Computed properties of Y4SiGeS2 (Cmmm)

Y4SiGeS2 was derived from Y4SiGeTe2 (P2/m) by rearranging the Ge and Te atoms into a pattern of space group Cmmm, then replacing Te by S.

How was it computed?
We optimised the atoms and lattice with plane-wave r2SCAN in VASP, keeping the symmetry. For comparison we relaxed it with PBEsol (GPAW) and the machine-learned potential PET-OMat-S.

Computing times, on virtual CPUs of a shared Intel Xeon server
Method | k-points | One run
r2SCAN (VASP) | 5×5×9 | not given
r2SCAN (GPAW) | 5×5×9 | 7.2 min on 6 CPUs
PBEsol (GPAW) | 5×5×9 | 3.5 min on 2 CPUs
MGGAC (VASP) | 5×5×9 | not given
PET-OMat-S | n/a | under 1 s on 1 CPU
One run is the wall time to compute the 8-atom cell from scratch, at fixed geometry with those k-points, plus any analysis of its bands, orbitals and charges, which differs between methods.

The formation energy's elemental references include the S8 molecule. The density of states is a broadened average over interpolated bands, and can be 20% or more from the value at the Fermi level itself.

Where are the atoms?
data_Y4SiGeS2
_symmetry_space_group_name_H-M 'Cmmm'
_symmetry_Int_Tables_number 65
_cell_length_a 8.081
_cell_length_b 11.401
_cell_length_c 4.04
_cell_angle_alpha 90
_cell_angle_beta 90
_cell_angle_gamma 90
loop_
_atom_site_label
_atom_site_fract_x
_atom_site_fract_y
_atom_site_fract_z
Si1 0 0.5 0.5
S1 0.25 0.25 0
Y1 0.2512 0 0
Y2 0 0.2507 0.5
Ge1 0 0 0.5

What is known of its stability?
At 0 K, PET-OMat-S finds no imaginary vibration in a supercell of 64 atoms.

What does the calculation predict?
Formation energy (eV/atom): r2SCAN gives −1.686, PBEsol gives −1.549, PET-OMat-S gives −1.475
Volume per atom (Å³): r2SCAN gives 23.26, PBEsol gives 22.27, PET-OMat-S gives 23.22
Bulk modulus (GPa): PET-OMat-S gives 74
Density of states at E_F (states/eV per atom): r2SCAN gives 0.16, PBEsol gives 0.19

It has no band gap in r2SCAN, and the states at the Fermi level are mainly Y d.